Crystal record: CaHfCd2Sn4 (P4/mmm)

This crystal was derived from CaHfAg2Sn4 (P4/mmm; itself made from TbAgSn2 by substitution) by replacing Ag by Cd.

Method
Structure relaxed by PBEsol in the program VASP. Relaxed separately: the machine-learned potential PET-OMAD-S.

Computing times, on virtual CPUs of a shared server
Method | k-points | One run
PBEsol (VASP) | 8×8×5 | 4.7 min on 2 CPUs
PET-OMAD-S | n/a | under 1 s on 1 CPU
One run is the wall time to compute the 8-atom cell from scratch, at fixed geometry with those k-points, plus any analysis of its bands, orbitals and charges, which differs between methods.

The density of states is a broadened average over interpolated bands, and can be 20% or more from the value at the Fermi level itself. In a related crystal, the density of states at E_F still moved on a denser k-mesh.

Structure
{"space_group": "P4/mmm (No. 123)", "abc_angstrom": [4.639, 4.639, 8.637], "angles": [90, 90, 90], "sites": [["Ca", "1b", 0, 0, 0.5], ["Cd", "1c", 0.5, 0.5, 0], ["Cd", "1d", 0.5, 0.5, 0.5], ["Sn", "4i", 0, 0.5, 0.2378], ["Hf", "1a", 0, 0, 0]]}

Properties
Property | Method and value
Formation energy (eV/atom) | PBEsol gives −0.283, PET-OMAD-S gives −0.301
Volume per atom (Å³) | PBEsol gives 23.23, PET-OMAD-S gives 23.06
Bulk modulus (GPa) | PET-OMAD-S gives 61
Density of states at E_F (states/eV per atom) | PBEsol gives 0.47
Shear modulus (GPa) | PET-OMAD-S gives 23
Highest phonon at Γ (cm⁻¹) | PET-OMAD-S gives 194

It has no band gap in PBEsol. Local-orbital rev-vdW-DF2 in the program CP2K disagrees on the volume per atom, giving 25.04 Å³.

Stability
At 0 K, local-orbital rev-vdW-DF2 in the program CP2K finds no imaginary vibration at the zone centre.